Relaxed structures from a DFT study of Mn on Cu's site in Cu2O (Pn-3m)

They can include metastable forms and reference structures, such as a clean host or a free molecule. Learned potentials proposed many of the starting structures, and made any amorphous part.

A periodic cell (Cu35MnO18, net moment 4 μB), relaxed in DD-RSH-CAM:
54
Lattice="0 -4.2466 -8.4931 -8.4931 0 4.2466 -4.2466 8.4931 0" pbc="T T T"
O -3.175 1.068 -7.425
Cu -4.246 -2.121 -6.386
Cu -2.134 0.006 -6.353
Cu -4.245 2.119 -6.355
Cu -6.371 4.233 -6.363
O -1.085 -1.055 -5.287
O -5.289 -1.046 -5.336
O -9.542 3.194 -5.316
O -5.313 3.175 -5.285
Cu -8.498 -0.004 -4.259
Cu -4.253 0.02 -4.265
Mn -8.486 -4.244 -4.245
Cu -6.34 -2.095 -4.247
Cu -2.139 -2.12 -4.233
Cu -10.602 2.135 -4.24
Cu -6.371 2.106 -4.238
Cu -2.122 2.12 -4.246
Cu -8.483 4.248 -4.243
Cu -4.23 4.234 -4.247
O -7.439 1.048 -3.187
O -3.211 1.083 -3.197
O -7.432 5.305 -3.17
O -7.379 -3.136 -3.129
Cu -2.152 -0.003 -2.155
Cu -4.239 6.349 -2.163
Cu -8.49 -2.099 -2.087
Cu -4.241 -2.122 -2.124
Cu -6.364 0 -2.132
Cu -8.482 2.1 -2.115
Cu -4.253 2.143 -2.131
Cu -10.577 4.248 -2.091
Cu -6.367 4.246 -2.117
O -5.297 -1.056 -1.079
O -5.295 3.197 -1.062
O -5.345 7.386 -1.118
O -9.525 3.157 -1.048
Cu -8.504 0.012 -0.003
Cu -4.246 0.001 -0.004
Cu -6.363 2.14 -0.01
Cu -2.13 2.114 -0.008
Cu -8.483 4.227 0.013
Cu -4.236 4.252 0.008
Cu -6.39 6.347 -0.005
Cu -10.591 6.369 -0.018
O -7.421 1.07 1.038
O -11.648 5.304 1.035
O -3.189 1.055 1.07
O -7.449 5.299 1.079
Cu -6.36 0.015 2.116
Cu -8.489 2.128 2.106
Cu -10.6 4.242 2.102
Cu -6.369 4.25 2.118
Cu -8.488 6.373 2.135
O -9.56 3.181 3.174

A periodic cell (Cu35MnO18, charge +2), relaxed in DD-RSH-CAM:
54
Lattice="0 -4.2466 -8.4931 -8.4931 0 4.2466 -4.2466 8.4931 0" pbc="T T T"
O -3.215 1.124 -7.5
Cu -4.236 2.213 -6.455
Cu -6.283 4.253 -6.455
Cu -4.215 -2.141 -6.435
Cu -2.159 0.05 -6.416
O -5.289 -1.084 -5.377
O -1.098 -1.033 -5.363
O -5.247 3.25 -5.352
O -9.546 3.263 -5.24
Cu -6.336 -2.113 -4.257
Cu -4.255 -0.009 -4.295
Cu -6.319 2.187 -4.271
Cu -2.105 -2.079 -4.241
Cu -8.44 0.031 -4.221
Cu -2.125 2.115 -4.239
Cu -10.668 2.236 -4.242
Mn -12.713 4.247 -4.24
Cu -8.447 4.31 -4.18
Cu -4.196 4.269 -4.217
O -7.43 -3.214 -3.2
O -7.389 1.131 -3.197
O -3.216 1.059 -3.213
O -7.362 5.359 -3.13
Cu -8.478 -2.103 -2.121
Cu -4.238 -2.111 -2.103
Cu -6.379 0.021 -2.138
Cu -2.148 -0.004 -2.149
Cu -8.455 2.14 -2.094
Cu -4.269 2.11 -2.136
Cu -6.338 4.247 -2.081
Cu -10.576 4.257 -2.081
Cu -4.238 6.364 -2.103
O -5.358 -1.081 -1.077
O -5.321 3.133 -1.032
O -9.527 3.173 -1.019
O -5.282 7.483 -1.029
Cu -8.525 -0.012 -0.015
Cu -4.255 -0.035 -0.041
Cu -2.037 2.042 0
Cu -6.393 2.069 0.034
Cu -4.268 4.241 -0.02
Cu -8.487 4.259 0.046
Cu -10.617 6.345 0.02
Cu -6.39 6.384 0.009
O -3.149 1.014 1.012
O -7.465 1.003 1.115
O -11.628 5.291 1.131
O -7.452 5.35 1.111
Cu -6.37 4.258 2.114
Cu -6.422 0.012 2.223
Cu -8.472 2.043 2.219
Cu -10.556 4.213 2.176
Cu -8.498 6.416 2.189
O -9.486 3.148 3.252

A periodic cell (Cu35MnO18, charge +2, net moment 4 μB), relaxed in DD-RSH-CAM:
54
Lattice="0 -4.2466 -8.4931 -8.4931 0 4.2466 -4.2466 8.4931 0" pbc="T T T"
O -3.192 1.091 -7.461
Cu -4.234 -2.135 -6.393
Cu -6.367 0 -6.365
Cu -2.147 0.026 -6.374
Cu -4.241 2.134 -6.39
Cu -6.355 4.236 -6.407
O -5.291 -1.071 -5.34
O -1.082 -1.055 -5.321
O -9.552 3.208 -5.297
O -5.271 3.215 -5.315
Cu -4.247 -0.006 -4.27
Cu -6.354 2.123 -4.263
Cu -6.336 -2.11 -4.245
Cu -2.117 -2.11 -4.238
Cu -8.474 -0.004 -4.236
Cu -10.626 2.165 -4.246
Cu -4.185 4.216 -4.245
Cu -8.483 4.264 -4.225
O -7.43 1.085 -3.185
O -3.211 1.095 -3.209
O -7.393 5.314 -3.17
O -7.393 -3.146 -3.125
Cu -6.37 0.002 -2.154
Cu -2.163 0.002 -2.161
Cu -4.273 2.154 -2.167
Cu -8.491 -2.114 -2.073
Cu -4.241 -2.125 -2.13
Cu -8.476 2.133 -2.114
Cu -6.353 4.244 -2.109
Cu -10.576 4.258 -2.085
Cu -4.25 6.345 -2.142
O -5.333 -1.07 -1.089
O -5.307 3.162 -1.065
O -5.351 7.402 -1.109
O -9.533 3.177 -1.041
Cu -8.52 0.013 0.001
Cu -4.254 -0.015 -0.036
Cu -10.622 2.139 -0.006
Cu -6.387 2.118 0.015
Cu -2.106 2.08 0
Cu -4.261 4.247 0
Cu -8.477 4.252 0.022
Cu -10.594 6.338 -0.016
Cu -6.402 6.361 -0.002
O -3.186 1.038 1.039
O -7.443 1.044 1.085
O -11.657 5.281 1.065
O -7.439 5.32 1.097
Cu -8.487 2.11 2.142
Cu -10.576 4.215 2.126
Cu -8.5 6.382 2.145
Cu -6.382 0.01 2.152
O -9.542 3.156 3.218
Mn -8.485 0.004 4.232
